Relaxed structures: Hf2N2O

In Hf2N2O, one N atom in 16 (4-fold site) was replaced by As or Se. All runs used one cell of 40 atoms, in which the atoms and the lattice relaxed.

Hf2N2O (P21/m), relaxed in r2SCAN:
{"group": "P2_1/m", "cell": {"a": 4.255, "b": 3.427, "c": 8.663, "beta": 100.35}, "sites": [["Hf", "2e", 0.1222, 0.75, 0.1706], ["Hf", "2e", 0.2895, 0.75, 0.6067], ["N", "2e", 0.2155, 0.25, 0.4037], ["N", "2e", 0.3318, 0.25, 0.7492], ["O", "2e", 0.1851, 0.25, 0.0622]]}

As substituting for N (4-fold site) in Hf2N2O (P21/m), 1 in 16, relaxed in r2SCAN (doubtful: the cells may differ in a second way, such as a distortion that only some of them made, so their differences needn't come from the stated change):
40
Lattice="-4.2258 6.9669 0.003 -4.2258 -6.9669 0.003 2.7075 0 8.6943" pbc="T T T"
Hf -2.763 2.613 0.091
O -3.45 0.779 0.49
O -3.45 4.446 0.49
O -3.709 -6.133 0.604
O -3.709 -2.575 0.604
Hf -3.946 -4.354 1.462
Hf -4.016 -0.815 1.577
Hf -4.016 6.04 1.577
As -5.595 2.613 1.755
N -1.78 2.613 2.034
N -6.067 -0.878 2.306
N -1.842 -0.864 2.303
Hf -1.917 0.979 3.356
Hf -1.917 4.246 3.356
Hf -1.814 -2.582 3.506
Hf -6.04 0.84 3.509
N -3.982 -2.579 3.64
N 0.244 0.837 3.637
N -3.946 0.539 3.725
N -3.946 4.686 3.725
N -1.906 2.613 4.86
N -1.838 -4.354 5.126
Hf -3.989 -4.354 5.257
Hf -3.979 -0.916 5.302
Hf 0.247 -0.826 5.299
Hf -3.966 2.613 5.375
N -1.855 -0.908 5.585
N -6.081 -0.833 5.588
N -3.994 -2.737 6.619
N 0.234 -2.643 6.587
N -3.992 0.902 6.59
N 0.231 0.995 6.616
Hf -1.903 0.682 7.21
Hf -1.903 4.543 7.21
Hf -1.817 -6.197 7.26
Hf -1.817 -2.512 7.26
O -1.874 2.613 7.718
O -2.287 -4.354 8.172
O -2.365 -0.886 8.312
O 1.861 -0.855 8.309

As substituting for N (4-fold site) in Hf2N2O (P21/m), 1 in 16, relaxed in PBEsol (doubtful: the cells may differ in a second way, such as a distortion that only some of them made, so their differences needn't come from the stated change):
40
Lattice="-4.2817 6.854 0.0211 -4.2817 -6.854 0.0211 2.706 0 8.5052" pbc="T T T"
Hf -2.769 2.57 0.075
O -3.512 0.771 0.497
O -3.512 4.37 0.497
O -3.719 -6.017 0.605
O -3.719 -2.55 0.605
Hf -4.018 -4.284 1.55
Hf -4.098 -0.803 1.575
Hf -4.098 5.943 1.575
As -5.682 2.57 1.77
N -1.826 2.57 2.022
N -1.889 -0.843 2.236
N -6.17 -0.871 2.257
Hf -1.969 0.933 3.331
Hf -1.969 4.207 3.331
N -4.051 -2.566 3.542
Hf -1.878 -2.5 3.472
Hf -6.159 0.786 3.493
N 0.231 0.853 3.521
N -4.02 0.559 3.639
N -4.02 4.582 3.639
N -1.947 2.57 4.856
Hf -4.064 -4.284 5.151
N -1.895 -4.284 5.174
Hf -4.057 -0.904 5.221
Hf 0.225 -0.809 5.199
Hf -4.049 2.57 5.208
N -1.9 -0.901 5.374
N -6.182 -0.813 5.395
N 0.223 -2.587 6.444
N -4.087 -2.691 6.524
N -4.059 0.874 6.465
N 0.195 0.977 6.503
Hf -1.948 0.686 7.04
Hf -1.948 4.454 7.04
Hf -1.826 -6.047 7.085
Hf -1.826 -2.521 7.085
O -1.969 2.57 7.647
O -2.352 -4.284 8.057
O -2.418 -0.894 8.123
O 1.864 -0.819 8.102

As substituting for N (4-fold site) in Hf2N2O (P21/m), 1 in 16, relaxed in r2SCAN+rVV10 (doubtful: the cells may differ in a second way, such as a distortion that only some of them made, so their differences needn't come from the stated change):
40
Lattice="-4.2439 6.9213 0.0072 -4.2439 -6.9213 0.0072 2.7104 0 8.6101" pbc="T T T"
Hf -2.763 2.595 0.082
O -3.466 0.771 0.488
O -3.466 4.42 0.488
O -3.708 -6.088 0.597
O -3.708 -2.563 0.597
Hf -3.962 -4.326 1.487
Hf -4.041 -0.812 1.572
Hf -4.041 6.003 1.572
As -5.619 2.595 1.745
N -1.794 2.595 2.021
N -6.099 -0.874 2.282
N -1.855 -0.857 2.275
Hf -1.934 0.962 3.335
Hf -1.934 4.229 3.335
Hf -1.831 -2.555 3.484
Hf -6.075 0.825 3.491
N -4.002 -2.574 3.589
N 0.242 0.844 3.582
N -3.968 0.548 3.686
N -3.968 4.643 3.686
N -1.916 2.595 4.848
N -1.855 -4.326 5.128
Hf -4.014 -4.326 5.206
Hf -4.002 -0.912 5.26
Hf 0.242 -0.819 5.253
Hf -3.989 2.595 5.308
N -1.868 -0.906 5.496
N -6.112 -0.825 5.504
N 0.232 -2.62 6.527
N -4.012 0.889 6.534
N -4.023 -2.718 6.571
N 0.221 0.988 6.563
Hf -1.918 0.681 7.141
Hf -1.918 4.51 7.141
Hf -1.818 -6.14 7.184
Hf -1.818 -2.512 7.184
O -1.9 2.595 7.672
O -2.303 -4.326 8.11
O -2.39 -0.89 8.233
O 1.854 -0.84 8.226

As substituting for N (4-fold site) in Hf2N2O (P21/m), 1 in 16, relaxed in HSE06 (doubtful: the cells may differ in a second way, such as a distortion that only some of them made, so their differences needn't come from the stated change):
40
Lattice="-4.2364 6.9588 0.0076 -4.2364 -6.9588 0.0076 2.7049 0 8.6806" pbc="T T T"
Hf -2.77 2.61 0.1
O -3.468 0.781 0.49
O -3.468 4.438 0.49
O -3.726 -6.12 0.613
O -3.726 -2.578 0.613
Hf -3.957 -4.349 1.483
Hf -4.033 -0.814 1.574
Hf -4.033 6.033 1.574
As -5.606 2.61 1.768
N -1.785 2.61 2.041
N -6.089 -0.879 2.307
N -1.852 -0.861 2.3
Hf -1.928 0.975 3.359
Hf -1.928 4.244 3.359
Hf -1.828 -2.568 3.51
Hf -6.064 0.829 3.517
N -3.996 -2.585 3.638
N 0.24 0.845 3.63
N -3.961 0.545 3.726
N -3.961 4.674 3.726
N -1.916 2.61 4.861
N -1.851 -4.349 5.149
Hf -4.005 -4.349 5.252
Hf -3.994 -0.91 5.302
Hf 0.243 -0.83 5.294
Hf -3.984 2.61 5.36
N -1.864 -0.91 5.564
N -6.101 -0.829 5.571
N -4.013 -2.73 6.616
N 0.23 -2.639 6.574
N -4.006 0.899 6.582
N 0.224 0.99 6.608
Hf -1.824 -6.178 7.247
Hf -1.824 -2.52 7.247
Hf -1.909 0.685 7.199
Hf -1.909 4.534 7.199
O -1.881 2.61 7.714
O -2.308 -4.349 8.172
O -2.363 -0.89 8.292
O 1.874 -0.849 8.284

Se substituting for N (4-fold site) in Hf2N2O (P21/m), 1 in 16, relaxed in r2SCAN:
40
Lattice="-4.3169 6.8861 0.0047 -4.3169 -6.8861 0.0047 2.7623 0 8.6089" pbc="T T T"
O -3.799 -6.04 0.543
O -3.799 -2.567 0.543
O -3.484 0.759 0.465
O -3.484 4.406 0.465
Hf -3.651 2.582 1.204
Hf -4.313 -4.304 1.379
Hf -4.071 -0.852 1.54
Hf -4.071 6.017 1.54
Se -6.091 2.582 1.785
N -6.157 -0.882 2.234
N -1.84 -0.84 2.229
N -1.862 2.582 2.229
N -4.015 -2.566 3.471
N -4.016 0.752 3.537
N 0.302 0.845 3.466
Hf -1.867 0.859 3.494
Hf -1.867 4.305 3.494
N -4.016 4.413 3.537
Hf -1.859 -2.407 3.557
Hf -6.176 0.686 3.561
N -1.863 -4.304 5.143
N -1.865 2.582 5.095
Hf -3.994 -4.304 5.176
N -6.174 -0.876 5.234
N -1.857 -0.845 5.229
Hf 0.305 -0.91 5.257
Hf -4.012 -0.812 5.262
Hf -4.044 2.582 5.257
N -4.028 -2.582 6.413
N 0.289 0.861 6.408
N 0.247 -2.61 6.486
N -4.07 0.889 6.491
Hf -1.765 0.803 7.076
Hf -1.765 4.361 7.076
Hf -1.878 -6.058 7.157
Hf -1.878 -2.55 7.157
O -1.929 2.582 7.925
O -2.403 -4.304 8.07
O 2.011 -0.895 8.086
O -2.306 -0.827 8.091

Se substituting for N (4-fold site) in Hf2N2O (P21/m), 1 in 16, relaxed in PBEsol:
40
Lattice="-4.3248 6.8242 0.0129 -4.3248 -6.8242 0.0129 2.751 0 8.5001" pbc="T T T"
O -3.786 -5.987 0.529
O -3.786 -2.543 0.529
O -3.48 0.769 0.468
O -3.48 4.349 0.468
Hf -3.697 2.559 1.277
Hf -4.34 -4.265 1.369
Hf -4.089 -0.837 1.535
Hf -4.089 5.955 1.535
Se -6.149 2.559 1.743
N -6.177 -0.871 2.21
N -1.853 -0.835 2.197
N -1.868 2.559 2.221
N -4.031 -2.53 3.435
N 0.294 0.824 3.422
Hf -1.871 -2.405 3.515
Hf -6.196 0.699 3.528
N -4.029 0.779 3.47
Hf -1.873 0.84 3.462
N -4.029 4.339 3.47
Hf -1.873 4.278 3.462
Hf -4.007 -4.265 5.12
N -1.872 -4.265 5.084
N -1.869 2.559 5.075
N -6.191 -0.863 5.186
Hf 0.3 -0.891 5.183
Hf -4.024 -0.815 5.196
N -1.866 -0.843 5.173
Hf -4.052 2.559 5.182
N 0.284 0.852 6.34
N -4.04 -2.558 6.353
N 0.242 -2.583 6.404
N -4.083 0.877 6.417
Hf -1.775 0.813 6.992
Hf -1.775 4.305 6.992
Hf -1.876 -6.01 7.055
Hf -1.876 -2.52 7.055
O -2.008 2.559 7.88
O -2.422 -4.265 7.964
O 1.996 -0.896 8
O -2.328 -0.81 8.012

Se substituting for N (4-fold site) in Hf2N2O (P21/m), 1 in 16, relaxed in r2SCAN+rVV10:
40
Lattice="-4.3164 6.8533 0.0025 -4.3164 -6.8533 0.0025 2.7664 0 8.5588" pbc="T T T"
O -3.783 -6.011 0.528
O -3.783 -2.556 0.528
O -3.467 0.756 0.453
O -3.467 4.384 0.453
Hf -3.646 2.57 1.21
Hf -4.307 -4.283 1.375
Hf -4.067 -0.847 1.529
Hf -4.067 5.987 1.529
Se -6.091 2.57 1.75
N -6.154 -0.876 2.214
N -1.837 -0.838 2.211
N -1.855 2.57 2.221
N -4.012 -2.555 3.441
N 0.305 0.842 3.439
Hf -1.856 -2.408 3.531
Hf -6.172 0.694 3.534
N -4.012 0.761 3.502
Hf -1.864 0.85 3.474
Hf -1.864 4.29 3.474
N -4.012 4.379 3.502
Hf -3.994 -4.283 5.143
N -1.861 -4.283 5.112
N -1.861 2.57 5.078
N -6.171 -0.87 5.203
Hf 0.307 -0.902 5.223
Hf -4.01 -0.811 5.226
N -1.855 -0.843 5.2
Hf -4.039 2.57 5.219
N -4.025 -2.57 6.375
N 0.291 0.856 6.373
N 0.249 -2.596 6.451
N -4.067 0.883 6.453
Hf -1.766 0.802 7.034
Hf -1.766 4.338 7.034
Hf -1.878 -6.03 7.112
Hf -1.878 -2.537 7.112
O -1.942 2.57 7.889
O -2.416 -4.283 8.028
O 2 -0.893 8.052
O -2.317 -0.82 8.055

Se substituting for N (4-fold site) in Hf2N2O (P21/m), 1 in 16, relaxed in HSE06:
40
Lattice="-4.3194 6.8908 0.0104 -4.3194 -6.8908 0.0104 2.7526 0 8.6026" pbc="T T T"
O -3.499 0.767 0.483
O -3.499 4.401 0.483
O -3.813 -6.047 0.552
O -3.813 -2.566 0.552
Hf -3.67 2.584 1.228
Hf -4.33 -4.307 1.369
Hf -4.08 -0.849 1.544
Hf -4.08 6.017 1.544
Se -6.116 2.584 1.79
N -6.165 -0.881 2.245
N -1.846 -0.842 2.235
N -1.865 2.584 2.233
N -4.023 -2.56 3.485
N -4.023 0.765 3.534
N 0.296 0.838 3.474
Hf -1.872 0.855 3.497
Hf -1.872 4.313 3.497
N -4.023 4.403 3.534
Hf -1.866 -2.412 3.561
Hf -6.186 0.689 3.571
N -1.869 -4.307 5.127
N -1.868 2.584 5.097
Hf -4.001 -4.307 5.185
N -6.182 -0.874 5.249
N -1.863 -0.849 5.239
Hf 0.3 -0.903 5.252
Hf -4.019 -0.82 5.263
Hf -4.051 2.584 5.252
N -4.034 -2.585 6.416
N 0.285 0.863 6.406
N 0.244 -2.613 6.474
N -4.075 0.89 6.484
Hf -1.774 0.809 7.078
Hf -1.774 4.359 7.078
Hf -1.878 -6.07 7.151
Hf -1.878 -2.543 7.151
O -1.943 2.584 7.934
O -2.387 -4.307 8.047
O 2.016 -0.899 8.076
O -2.304 -0.824 8.087
